Relaxed structures: AgNO3

The amount of Cd in AgNO3 was varied, by putting it in place of one Ag atom in cells of 40 and 20 atoms. In each cell the atoms and the lattice relaxed.

Cd substituting for Ag in AgNO3 (R3c), 12.5% Cd, spin-polarized, relaxed in PBEsol (VASP):
{"group": "R3", "cell": {"a": 10.032, "c": 17.433}, "sites": [["Ag", "3a", 0, 0, 0.5238], ["Ag", "9b", 0.1666, 0.3334, 0.3568], ["Ag", "9b", 0.1667, 0.3336, 0.8568], ["Cd", "3a", 0, 0, 0.0234], ["N", "3a", 0, 0, 0.2697], ["N", "3a", 0, 0, 0.7754], ["N", "9b", 0.0047, 0.5016, 0.7704], ["N", "9b", 0.1677, 0.8297, 0.6077], ["O", "9b", 0.006, 0.8762, 0.2698], ["O", "9b", 0.0087, 0.6296, 0.7687], ["O", "9b", 0.0333, 0.2019, 0.1007], ["O", "9b", 0.04, 0.8262, 0.6033], ["O", "9b", 0.0444, 0.3384, 0.6093], ["O", "9b", 0.128, 0.0023, 0.7752], ["O", "9b", 0.1636, 0.4546, 0.108], ["O", "9b", 0.1677, 0.7012, 0.6109]]}

Cd substituting for Ag in AgNO3 (R3c), 25% Cd, spin-polarized, relaxed in PBEsol (VASP):
20
Lattice="2.4934 -4.3188 0 4.9869 0 0 -2.4934 -1.4396 11.7332" pbc="T T T"
Cd 2.493 -4.319 0.401
O 5.627 -3.992 1.802
O 3.703 -2.877 1.802
N 4.987 -2.879 1.848
O 0.643 -1.768 1.802
Ag 2.493 -1.44 3.346
N 2.493 -4.319 4.771
O 3.763 -4.287 4.77
O 1.831 -3.235 4.77
O -0.608 -1.115 4.77
Ag 0 -2.879 6.268
O 0.614 -4.646 7.757
O 3.149 -2.527 7.757
O 1.223 -1.464 7.757
N 2.493 -1.44 7.756
Ag 2.493 -4.319 9.189
O -0.64 -3.992 10.728
N 0 -2.879 10.681
O 1.284 -2.877 10.728
O -0.643 -1.769 10.728
